Relaxed structures: Cd6SSe5

In Cd6SSe5, every Cd atom was replaced by Mg, Zn or Hg. Each began in the structure of Cd6SSe5, and the atoms and the lattice relaxed within its symmetry.

Cd6SSe5 (R3), relaxed in r2SCAN+D3(BJ) (our DFT code):
{"group": "R3", "cell": {"a": 7.423, "c": 20.968}, "sites": [["Cd", "3a", 0, 0, 0.3356], ["Cd", "3a", 0, 0, 0.6642], ["Cd", "3a", 0, 0, 0.9966], ["Cd", "9b", 0.0032, 0.6785, 0.8346], ["S", "3a", 0, 0, 0.875], ["Se", "3a", 0, 0, 0.2093], ["Se", "3a", 0, 0, 0.5388], ["Se", "9b", 0.0034, 0.6698, 0.7084]]}

Cd6SSe5 (R3), relaxed in optB88-vdW (SIESTA):
{"group": "R3", "cell": {"a": 7.525, "c": 21.307}, "sites": [["Cd", "3a", 0, 0, 0.3354], ["Cd", "3a", 0, 0, 0.6639], ["Cd", "3a", 0, 0, 0.9967], ["Cd", "9b", 0.0034, 0.6791, 0.8345], ["S", "3a", 0, 0, 0.8753], ["Se", "3a", 0, 0, 0.2094], ["Se", "3a", 0, 0, 0.5386], ["Se", "9b", 0, 0.6634, 0.3752]]}

Mg6SSe5 (R3), relaxed in PBEsol (our DFT code):
{"group": "R3", "cell": {"a": 7.253, "c": 20.157}, "sites": [["Mg", "3a", 0, 0, 0.3363], ["Mg", "3a", 0, 0, 0.665], ["Mg", "3a", 0, 0, 0.9968], ["Mg", "9b", 0.003, 0.6794, 0.8355], ["S", "3a", 0, 0, 0.8744], ["Se", "3a", 0, 0, 0.2087], ["Se", "3a", 0, 0, 0.5379], ["Se", "9b", 0.0037, 0.6701, 0.7076]]}

Mg6SSe5 (R3), relaxed in r2SCAN+D3(BJ) (our DFT code):
{"group": "R3", "cell": {"a": 7.217, "c": 20.137}, "sites": [["Mg", "3a", 0, 0, 0.0032], ["Mg", "3a", 0, 0, 0.3348], ["Mg", "3a", 0, 0, 0.6641], ["Mg", "9b", 0.0122, 0.6693, 0.8315], ["S", "3a", 0, 0, 0.1255], ["Se", "3a", 0, 0, 0.4615], ["Se", "3a", 0, 0, 0.7914], ["Se", "9b", 0.0003, 0.6636, 0.6256]]}

Mg6SSe5 (R3), relaxed in optB88-vdW (SIESTA):
{"group": "R3", "cell": {"a": 7.328, "c": 20.444}, "sites": [["Mg", "3a", 0, 0, 0.0031], ["Mg", "3a", 0, 0, 0.3348], ["Mg", "3a", 0, 0, 0.6642], ["Mg", "9b", 0.0119, 0.6693, 0.8315], ["S", "3a", 0, 0, 0.1255], ["Se", "3a", 0, 0, 0.4614], ["Se", "3a", 0, 0, 0.7914], ["Se", "9b", 0.0002, 0.6637, 0.6256]]}

Zn6SSe5 (R3), relaxed in r2SCAN+D3(BJ) (our DFT code):
{"group": "R3", "cell": {"a": 6.832, "c": 19.447}, "sites": [["S", "3a", 0, 0, 0.1247], ["Se", "3a", 0, 0, 0.4601], ["Se", "3a", 0, 0, 0.7907], ["Se", "9b", 0.0004, 0.664, 0.6247], ["Zn", "3a", 0, 0, 0.0041], ["Zn", "3a", 0, 0, 0.3354], ["Zn", "3a", 0, 0, 0.6654], ["Zn", "9b", 0.0126, 0.669, 0.8324]]}

Zn6SSe5 (R3), relaxed in optB88-vdW (SIESTA):
{"group": "R3", "cell": {"a": 6.995, "c": 19.888}, "sites": [["S", "3a", 0, 0, 0.8753], ["Se", "3a", 0, 0, 0.2093], ["Se", "3a", 0, 0, 0.5396], ["Se", "9b", 0.0033, 0.6696, 0.7086], ["Zn", "3a", 0, 0, 0.3348], ["Zn", "3a", 0, 0, 0.6645], ["Zn", "3a", 0, 0, 0.9956], ["Zn", "9b", 0.0025, 0.6804, 0.8345]]}

Hg6SSe5 (R3), relaxed in PBEsol (our DFT code):
{"group": "R3", "cell": {"a": 7.457, "c": 21.111}, "sites": [["Hg", "3a", 0, 0, 0.3369], ["Hg", "3a", 0, 0, 0.6626], ["Hg", "3a", 0, 0, 0.9967], ["Hg", "9b", 0.0052, 0.6802, 0.8346], ["S", "3a", 0, 0, 0.8752], ["Se", "3a", 0, 0, 0.2101], ["Se", "3a", 0, 0, 0.5378], ["Se", "9b", 0.0006, 0.663, 0.375]]}

Hg6SSe5 (R3), relaxed in r2SCAN+D3(BJ) (our DFT code):
{"group": "R3", "cell": {"a": 7.471, "c": 21.196}, "sites": [["Hg", "3a", 0, 0, 0.3395], ["Hg", "3a", 0, 0, 0.6599], ["Hg", "3a", 0, 0, 0.9967], ["Hg", "9b", 0.0066, 0.6578, 0.5011], ["S", "3a", 0, 0, 0.8754], ["Se", "3a", 0, 0, 0.2118], ["Se", "3a", 0, 0, 0.5361], ["Se", "9b", 0.0019, 0.6618, 0.3751]]}

Hg6SSe5 (R3), relaxed in optB88-vdW (SIESTA):
{"group": "R3", "cell": {"a": 7.62, "c": 21.456}, "sites": [["Hg", "3a", 0, 0, 0.3423], ["Hg", "3a", 0, 0, 0.6566], ["Hg", "3a", 0, 0, 0.9985], ["Hg", "9b", 0.0072, 0.6542, 0.5016], ["S", "3a", 0, 0, 0.8764], ["Se", "3a", 0, 0, 0.2131], ["Se", "3a", 0, 0, 0.5323], ["Se", "9b", 0.0046, 0.6611, 0.3747]]}

Hg6SSe5 (R3), held on the lattice of Cd6SSe5, relaxed in r2SCAN (our DFT code):
{"group": "R3", "cell": {"a": 7.465, "c": 21.074}, "sites": [["Hg", "3a", 0, 0, 0.0026], ["Hg", "3a", 0, 0, 0.341], ["Hg", "3a", 0, 0, 0.6596], ["Hg", "9b", 0.0165, 0.6766, 0.832], ["S", "3a", 0, 0, 0.1244], ["Se", "3a", 0, 0, 0.465], ["Se", "3a", 0, 0, 0.788], ["Se", "9b", 0.0076, 0.6716, 0.9584]]}

Hg6SSe5 (R3), held on the lattice of Cd6SSe5, relaxed in PBEsol (our DFT code):
{"group": "R3", "cell": {"a": 7.398, "c": 20.903}, "sites": [["Hg", "3a", 0, 0, 0.0029], ["Hg", "3a", 0, 0, 0.3399], ["Hg", "3a", 0, 0, 0.6608], ["Hg", "9b", 0.0158, 0.675, 0.8319], ["S", "3a", 0, 0, 0.1245], ["Se", "3a", 0, 0, 0.4644], ["Se", "3a", 0, 0, 0.7885], ["Se", "9b", 0.0067, 0.6713, 0.9583]]}

Hg6SSe5 (R3), held on the lattice of Cd6SSe5, relaxed in r2SCAN+D3(BJ) (our DFT code):
{"group": "R3", "cell": {"a": 7.423, "c": 20.968}, "sites": [["Hg", "3a", 0, 0, 0.0021], ["Hg", "3a", 0, 0, 0.3439], ["Hg", "3a", 0, 0, 0.657], ["Hg", "9b", 0.0193, 0.6804, 0.832], ["S", "3a", 0, 0, 0.1239], ["Se", "3a", 0, 0, 0.4674], ["Se", "3a", 0, 0, 0.7863], ["Se", "9b", 0.0105, 0.6725, 0.9584]]}

Hg6SSe5 (R3), held on the lattice of Cd6SSe5, relaxed in optB88-vdW (SIESTA):
{"group": "R3", "cell": {"a": 7.525, "c": 21.307}, "sites": [["Hg", "3a", 0, 0, 0.3554], ["Hg", "3a", 0, 0, 0.6538], ["Hg", "3a", 0, 0, 0.9928], ["Hg", "9b", 0.033, 0.6876, 0.8316], ["S", "3a", 0, 0, 0.1169], ["Se", "3a", 0, 0, 0.4778], ["Se", "3a", 0, 0, 0.7845], ["Se", "9b", 0.0212, 0.6705, 0.9585]]}
